Relaxed structures: In4PAs2Sb

In In4PAs2Sb, every As atom was replaced by N or Bi. Each began in the structure of In4PAs2Sb, and the atoms and the lattice relaxed within its symmetry.

In4PAs2Sb (I-4), relaxed in r2SCAN (VASP):
{"group": "I-4", "cell": {"a": 6.169, "c": 12.325}, "sites": [["As", "2a", 0, 0, 0], ["As", "2d", 0, 0.5, 0.75], ["In", "8g", 0.2334, 0.7552, 0.1311], ["P", "2c", 0, 0.5, 0.25], ["Sb", "2b", 0, 0, 0.5]]}

In4PN2Sb (I-4), relaxed in PBEsol (VASP):
{"group": "I-4", "cell": {"a": 5.653, "c": 10.741}, "sites": [["In", "8g", 0.178, 0.2363, 0.8687], ["N", "2a", 0, 0, 0], ["N", "2d", 0, 0.5, 0.75], ["P", "2c", 0, 0.5, 0.25], ["Sb", "2b", 0, 0, 0.5]]}

In4PBi2Sb (I-4), relaxed in PBEsol (VASP):
{"group": "I-4", "cell": {"a": 6.462, "c": 12.829}, "sites": [["Bi", "2a", 0, 0, 0], ["Bi", "2d", 0, 0.5, 0.75], ["In", "8g", 0.2233, 0.2679, 0.3685], ["P", "2c", 0, 0.5, 0.25], ["Sb", "2b", 0, 0, 0.5]]}
